Relaxed structures: TaS2

In TaS2, every S atom was replaced by O, Se or Te. Each began in the structure of TaS2, and the atoms and the lattice relaxed within its symmetry.

TaS2 (R-3m), relaxed in PBE+D3(BJ) (VASP):
{"group": "R-3m", "cell": {"a": 3.329, "c": 17.831}, "sites": [["S", "6c", 0, 0, 0.2467], ["Ta", "3a", 0, 0, 0]]}

TaO2 (R-3m), unstable to distortion according to a learned potential, relaxed in PBE+D3(BJ) (VASP):
{"group": "R-3m", "cell": {"a": 3.043, "c": 13.956}, "sites": [["O", "6c", 0, 0, 0.2536], ["Ta", "3a", 0, 0, 0]]}

TaO2 (R-3m), unstable to distortion according to a learned potential, relaxed in r2SCAN+rVV10 (VASP):
{"group": "R-3m", "cell": {"a": 3.058, "c": 13.463}, "sites": [["O", "6c", 0, 0, 0.2529], ["Ta", "3a", 0, 0, 0]]}

TaSe2 (R-3m), relaxed in PBE+D3(BJ) (VASP):
{"group": "R-3m", "cell": {"a": 3.432, "c": 18.958}, "sites": [["Se", "6c", 0, 0, 0.2449], ["Ta", "3a", 0, 0, 0]]}

TaTe2 (R-3m), relaxed in PBE+D3(BJ) (VASP):
{"group": "R-3m", "cell": {"a": 3.616, "c": 20.56}, "sites": [["Ta", "3a", 0, 0, 0], ["Te", "6c", 0, 0, 0.2434]]}

TaSe2 (R-3m), held on the lattice of TaS2, relaxed in PBE+D3(BJ) (VASP):
{"group": "R-3m", "cell": {"a": 3.329, "c": 17.831}, "sites": [["Se", "6c", 0, 0, 0.2385], ["Ta", "3a", 0, 0, 0]]}
